Computed properties of HgAuAlO4 (R3m)

HgAuAlO4 was derived from ZnAuGaO4 (R3m; itself made from InGaZnO4 by substitution) by replacing Ga by In, then replacing In by Al, then replacing Zn by Hg.

We optimised the atoms and lattice with plane-wave PBEsol in VASP, keeping the symmetry. For comparison we relaxed it with the machine-learned potential SevenNet-l3i5.

Computing times, on virtual CPUs of a shared server
Method | k-points | One run
PBEsol (VASP) | 13×13×13 | 2.8 min on 2 CPUs
SevenNet-l3i5 | n/a | under 1 s on 1 CPU
One run is the wall time to compute the 7-atom cell from scratch, at fixed geometry with those k-points, plus any analysis of its bands, orbitals and charges, which differs between methods.

A machine-learned potential finds that this structure, once disturbed, distorts and gains at least 119 meV per atom. The density of states is a broadened average over interpolated bands, and can be 20% or more from the value at the Fermi level itself.

The crystal is trigonal (R3m). Its primitive cell in extended XYZ format, in Å:
7
Lattice="1.6677 2.8886 0 -1.6677 2.8886 0 0 -1.9257 9.1276" pbc="T T T"
O 0 0 8.418
O 0 3.851 1.22
O 0 0 3.093
O 0 3.851 5.012
Hg 0 0 6.195
Al 0 3.851 3.187
Au 0 0 0.257

At 0 K, SevenNet-l3i5 finds it unstable, with imaginary vibration at the zone centre (down to 141i cm⁻¹).

Method | Formation energy (eV/atom) | Volume per atom (Å³) | Density of states at E_F (states/eV per atom)
PBEsol | −1.023 | 12.56 | 0.31
SevenNet-l3i5 | −0.959 | 13.05 | n/a

It has no band gap in PBEsol, and the states at the Fermi level are mainly O p and Au d.